Relaxed structures: Li3Ge

In Li3Ge, every Li atom was replaced by Mn, Ni or Ir. Each began in the structure of Li3Ge, and the atoms and the lattice relaxed within its symmetry.

Li3Ge (Fm-3m), relaxed in PBEsol (VASP):
{"group": "Fm-3m", "cell": {"a": 6.159}, "sites": [["Ge", "4b", 0, 0, 0.5], ["Li", "4a", 0, 0, 0], ["Li", "8c", 0.25, 0.25, 0.25]]}

Li3Ge (Fm-3m), relaxed in LDA (GPAW):
{"group": "Fm-3m", "cell": {"a": 6.084}, "sites": [["Ge", "4b", 0, 0, 0.5], ["Li", "4a", 0, 0, 0], ["Li", "8c", 0.25, 0.25, 0.25]]}

Mn3Ge (Fm-3m), spin-polarized, relaxed in PBEsol (VASP) (doubtful):
{"group": "Fm-3m", "cell": {"a": 5.672}, "sites": [["Ge", "4b", 0, 0, 0.5], ["Mn", "4a", 0, 0, 0], ["Mn", "8c", 0.25, 0.25, 0.25]]}

Mn3Ge (Fm-3m), spin-polarized, relaxed in LDA (GPAW):
{"group": "Fm-3m", "cell": {"a": 5.603}, "sites": [["Ge", "4b", 0, 0, 0.5], ["Mn", "4a", 0, 0, 0], ["Mn", "8c", 0.25, 0.25, 0.25]]}

Ni3Ge (Fm-3m), unstable to distortion according to a learned potential, relaxed in PBEsol (VASP):
{"group": "Fm-3m", "cell": {"a": 5.607}, "sites": [["Ge", "4b", 0, 0, 0.5], ["Ni", "4a", 0, 0, 0], ["Ni", "8c", 0.25, 0.25, 0.25]]}

Ni3Ge (Fm-3m), unstable to distortion according to a learned potential, relaxed in LDA (GPAW):
{"group": "Fm-3m", "cell": {"a": 5.55}, "sites": [["Ge", "4b", 0, 0, 0.5], ["Ni", "4a", 0, 0, 0], ["Ni", "8c", 0.25, 0.25, 0.25]]}

Ni3Ge (Fm-3m), unstable to distortion according to a learned potential, relaxed in r2SCAN (our DFT code):
{"group": "Fm-3m", "cell": {"a": 5.617}, "sites": [["Ge", "4b", 0, 0, 0.5], ["Ni", "4a", 0, 0, 0], ["Ni", "8c", 0.25, 0.25, 0.25]]}

Ir3Ge (Fm-3m), unstable to distortion according to a learned potential, relaxed in LDA (GPAW):
{"group": "Fm-3m", "cell": {"a": 6.101}, "sites": [["Ge", "4b", 0, 0, 0.5], ["Ir", "4a", 0, 0, 0], ["Ir", "8c", 0.25, 0.25, 0.25]]}

Ir3Ge (Fm-3m), unstable to distortion according to a learned potential, relaxed in r2SCAN (our DFT code):
{"group": "Fm-3m", "cell": {"a": 6.163}, "sites": [["Ge", "4b", 0, 0, 0.5], ["Ir", "4a", 0, 0, 0], ["Ir", "8c", 0.25, 0.25, 0.25]]}
